Relaxed structures: Pt3Al

The amount of Ti in Pt3Al was varied, by putting it in place of one Pt atom in cells of 32, 16 and 8 atoms. In each cell the atoms and the lattice relaxed.

Pt3Al (Pm-3m), relaxed in MS-PBEl (VASP):
{"group": "Pm-3m", "cell": {"a": 3.865}, "sites": [["Al", "1a", 0, 0, 0], ["Pt", "3c", 0, 0.5, 0.5]]}

Ti substituting for Pt in Pt3Al (Pm-3m), 4.17% Ti, relaxed in r2SCAN (VASP):
{"group": "P4/mmm", "cell": {"a": 7.817, "c": 7.741}, "sites": [["Al", "4j", 0.2628, 0.2628, 0], ["Al", "4k", 0.2469, 0.2469, 0.5], ["Pt", "1b", 0, 0, 0.5], ["Pt", "1c", 0.5, 0.5, 0], ["Pt", "1d", 0.5, 0.5, 0.5], ["Pt", "2e", 0, 0.5, 0.5], ["Pt", "2f", 0, 0.5, 0], ["Pt", "8s", 0, 0.2471, 0.2378], ["Pt", "8t", 0.2482, 0.5, 0.2536], ["Ti", "1a", 0, 0, 0]]}

Ti substituting for Pt in Pt3Al (Pm-3m), 4.17% Ti, relaxed in PBEsol (Quantum ESPRESSO):
{"group": "P4/mmm", "cell": {"a": 7.772, "c": 7.701}, "sites": [["Al", "4j", 0.2617, 0.2617, 0], ["Al", "4k", 0.247, 0.247, 0.5], ["Pt", "1b", 0, 0, 0.5], ["Pt", "1c", 0.5, 0.5, 0], ["Pt", "1d", 0.5, 0.5, 0.5], ["Pt", "2e", 0, 0.5, 0.5], ["Pt", "2f", 0, 0.5, 0], ["Pt", "8s", 0, 0.2474, 0.2387], ["Pt", "8t", 0.2483, 0.5, 0.2533], ["Ti", "1a", 0, 0, 0]]}

Ti substituting for Pt in Pt3Al (Pm-3m), 4.17% Ti, relaxed in MS-PBEl (VASP):
{"group": "P4/mmm", "cell": {"a": 7.766, "c": 7.697}, "sites": [["Al", "4j", 0.262, 0.262, 0], ["Al", "4k", 0.2472, 0.2472, 0.5], ["Pt", "1b", 0, 0, 0.5], ["Pt", "1c", 0.5, 0.5, 0], ["Pt", "1d", 0.5, 0.5, 0.5], ["Pt", "2e", 0, 0.5, 0.5], ["Pt", "2f", 0, 0.5, 0], ["Pt", "8s", 0, 0.2478, 0.2396], ["Pt", "8t", 0.2484, 0.5, 0.2533], ["Ti", "1a", 0, 0, 0]]}

Ti substituting for Pt in Pt3Al (Pm-3m), 8.33% Ti, relaxed in r2SCAN (VASP):
{"group": "I4/mmm", "cell": {"a": 7.865, "c": 7.672}, "sites": [["Al", "8h", 0.2354, 0.2354, 0.5], ["Pt", "2b", 0, 0, 0.5], ["Pt", "4c", 0, 0.5, 0], ["Pt", "16n", 0, 0.249, 0.2362], ["Ti", "2a", 0, 0, 0]]}

Ti substituting for Pt in Pt3Al (Pm-3m), 8.33% Ti, relaxed in PBEsol (Quantum ESPRESSO):
{"group": "I4/mmm", "cell": {"a": 7.816, "c": 7.639}, "sites": [["Al", "8h", 0.2365, 0.2365, 0.5], ["Pt", "2b", 0, 0, 0.5], ["Pt", "4c", 0, 0.5, 0], ["Pt", "16n", 0, 0.2492, 0.2371], ["Ti", "2a", 0, 0, 0]]}

Ti substituting for Pt in Pt3Al (Pm-3m), 8.33% Ti, relaxed in MS-PBEl (VASP):
{"group": "I4/mmm", "cell": {"a": 7.807, "c": 7.655}, "sites": [["Al", "8h", 0.2363, 0.2363, 0.5], ["Pt", "2b", 0, 0, 0.5], ["Pt", "4c", 0, 0.5, 0], ["Pt", "16n", 0, 0.2497, 0.2379], ["Ti", "2a", 0, 0, 0]]}

Ti substituting for Pt in Pt3Al (Pm-3m), 16.7% Ti, relaxed in r2SCAN (VASP):
{"group": "I4/mmm", "cell": {"a": 5.663, "c": 7.454}, "sites": [["Al", "4c", 0, 0.5, 0], ["Pt", "2a", 0, 0, 0], ["Pt", "8f", 0.25, 0.25, 0.25], ["Ti", "2b", 0, 0, 0.5]]}

Ti substituting for Pt in Pt3Al (Pm-3m), 16.7% Ti, relaxed in PBEsol (Quantum ESPRESSO):
{"group": "I4/mmm", "cell": {"a": 5.617, "c": 7.448}, "sites": [["Al", "4c", 0, 0.5, 0], ["Pt", "2a", 0, 0, 0], ["Pt", "8f", 0.25, 0.25, 0.25], ["Ti", "2b", 0, 0, 0.5]]}

Ti substituting for Pt in Pt3Al (Pm-3m), 16.7% Ti, relaxed in MS-PBEl (VASP):
{"group": "I4/mmm", "cell": {"a": 5.622, "c": 7.456}, "sites": [["Al", "4c", 0, 0.5, 0], ["Pt", "2a", 0, 0, 0], ["Pt", "8f", 0.25, 0.25, 0.25], ["Ti", "2b", 0, 0, 0.5]]}
